Relaxed structures: RuCo4Si10

In RuCo4Si10, one Co atom in 8 (site 1 of 2) was replaced by Fe or Pd. All runs used one cell of 30 atoms, in which the atoms and the lattice relaxed.

RuCo4Si10 (C2/m), relaxed in PBE:
{"group": "C2/m", "cell": {"a": 6.694, "b": 19.054, "c": 3.799, "beta": 124.57}, "sites": [["Co", "4g", 0, 0.1034, 0], ["Co", "4g", 0, 0.2989, 0], ["Ru", "2b", 0, 0.5, 0], ["Si", "4i", 0.226, 0, 0.226], ["Si", "8j", 0.2414, 0.1046, 0.7413], ["Si", "8j", 0.2471, 0.2991, 0.747]]}

RuCo4Si10 (C2/m), relaxed in r2SCAN+rVV10:
{"group": "C2/m", "cell": {"a": 6.632, "b": 18.861, "c": 3.763, "beta": 124.56}, "sites": [["Co", "4g", 0, 0.1032, 0], ["Co", "4g", 0, 0.2991, 0], ["Ru", "2b", 0, 0.5, 0], ["Si", "4i", 0.2257, 0, 0.2257], ["Si", "8j", 0.2407, 0.1048, 0.7407], ["Si", "8j", 0.2472, 0.299, 0.7471]]}

Fe substituting for Co (site 1 of 2) in RuCo4Si10 (C2/m), 1 in 8, relaxed in PBE:
30
Lattice="-5.5752 3.7999 0 5.5772 3.8027 0 2.7876 -1.8999 -9.4209" pbc="T T T"
Si -1.524 1.897 -9.392
Si 1.527 1.897 -9.385
Si 4.05 1.906 -9.385
Si 7.102 1.905 -9.392
Si 4.171 0 -7.5
Co -2.788 1.9 -7.468
Co 2.789 1.901 -7.451
Si 1.406 3.802 -7.5
Si 1.45 0.002 -7.443
Si 4.127 3.801 -7.443
Co 0.001 3.801 -5.653
Co 0 0 -5.627
Si -1.359 1.903 -5.639
Si 1.399 1.902 -5.596
Si 4.178 1.901 -5.596
Si 1.361 5.7 -5.639
Si 1.421 -0.004 -3.788
Co -2.788 1.9 -3.782
Si -1.41 3.796 -3.794
Si 1.412 3.806 -3.794
Si 4.156 3.807 -3.788
Fe 2.789 1.901 -3.649
Si -1.337 1.901 -1.974
Si 1.209 1.901 -2.001
Si -1.207 5.702 -2.001
Si 1.339 5.701 -1.974
Co 0 0 -1.932
Co 0.001 3.801 -1.928
Ru 2.789 1.901 -0.191
Ru -2.788 1.9 -0.027

Fe substituting for Co (site 1 of 2) in RuCo4Si10 (C2/m), 1 in 8, relaxed in r2SCAN+rVV10:
30
Lattice="-5.5287 3.7634 0 5.5302 3.7653 0 2.7644 -1.8817 -9.3211" pbc="T T T"
Si -1.515 1.878 -9.289
Si 1.516 1.879 -9.283
Si 4.014 1.887 -9.283
Si 7.045 1.887 -9.289
Si 1.446 0.002 -7.36
Si 4.141 0 -7.424
Co -2.764 1.882 -7.39
Co 2.765 1.883 -7.375
Si 1.39 3.765 -7.424
Si 4.085 3.764 -7.36
Co 0 0 -5.571
Si -1.347 1.885 -5.579
Co 0.001 3.764 -5.594
Si 1.349 5.644 -5.579
Si 1.39 1.884 -5.536
Si 4.141 1.881 -5.536
Si -1.398 3.758 -3.754
Si 1.399 3.771 -3.754
Si 1.408 -0.006 -3.749
Co -2.764 1.882 -3.741
Si 4.122 3.772 -3.749
Fe 2.765 1.883 -3.599
Si -1.329 1.883 -1.951
Si 1.182 1.882 -1.989
Si -1.181 5.646 -1.989
Si 1.331 5.646 -1.951
Co 0 0 -1.909
Co 0.001 3.764 -1.903
Ru 2.765 1.883 -0.211
Ru -2.764 1.882 -0.016

Pd substituting for Co (site 1 of 2) in RuCo4Si10 (C2/m), 1 in 8, relaxed in PBE:
30
Lattice="-5.5967 3.8082 0 5.597 3.8086 0 2.7983 -1.9041 -9.5664" pbc="T T T"
Si -1.534 1.9 -9.546
Si 1.535 1.9 -9.534
Si 4.062 1.909 -9.534
Si 7.131 1.908 -9.546
Si 1.451 -0.006 -7.585
Si 4.156 -0.006 -7.585
Co -2.798 1.904 -7.582
Co 2.799 1.904 -7.571
Si 1.441 3.815 -7.585
Si 4.146 3.814 -7.585
Si -1.389 1.905 -5.751
Si 1.286 1.905 -5.833
Si 4.311 1.904 -5.833
Si 1.389 5.712 -5.751
Co 0 0 -5.74
Co 0 3.808 -5.732
Co -2.798 1.904 -3.856
Pd 2.799 1.904 -3.86
Si 1.325 -0.093 -3.848
Si -1.323 3.715 -3.842
Si 1.323 3.902 -3.842
Si 4.272 3.902 -3.848
Co 0 0 -1.96
Si -1.366 1.904 -1.974
Si 1.366 5.713 -1.974
Si 1.261 1.904 -1.89
Co 0 3.808 -1.949
Si -1.261 5.712 -1.89
Ru -2.798 1.904 -0.017
Ru 2.799 1.904 -0.021

Pd substituting for Co (site 1 of 2) in RuCo4Si10 (C2/m), 1 in 8, relaxed in r2SCAN+rVV10:
30
Lattice="-5.5608 3.7693 0 5.5606 3.7689 0 2.7804 -1.8847 -9.4463" pbc="T T T"
Si -1.526 1.88 -9.425
Si 1.527 1.88 -9.411
Si 4.033 1.889 -9.411
Si 7.087 1.889 -9.425
Si 1.449 -0.006 -7.487
Si 4.128 -0.006 -7.493
Co -2.78 1.885 -7.492
Co 2.78 1.884 -7.475
Si 1.432 3.775 -7.493
Si 4.112 3.775 -7.487
Si 1.277 1.886 -5.757
Si 4.284 1.883 -5.757
Co 0 0 -5.673
Si -1.38 1.886 -5.68
Co 0 3.769 -5.666
Si 1.38 5.652 -5.68
Si 1.315 -0.092 -3.801
Co -2.78 1.885 -3.799
Pd 2.78 1.884 -3.796
Si -1.313 3.678 -3.796
Si 1.313 3.861 -3.796
Si 4.246 3.861 -3.801
Co 0 0 -1.932
Si -1.351 1.884 -1.949
Si 1.237 1.885 -1.869
Co 0 3.769 -1.921
Si -1.237 5.653 -1.869
Si 1.351 5.654 -1.949
Ru -2.78 1.885 -0.016
Ru 2.78 1.884 -0.038
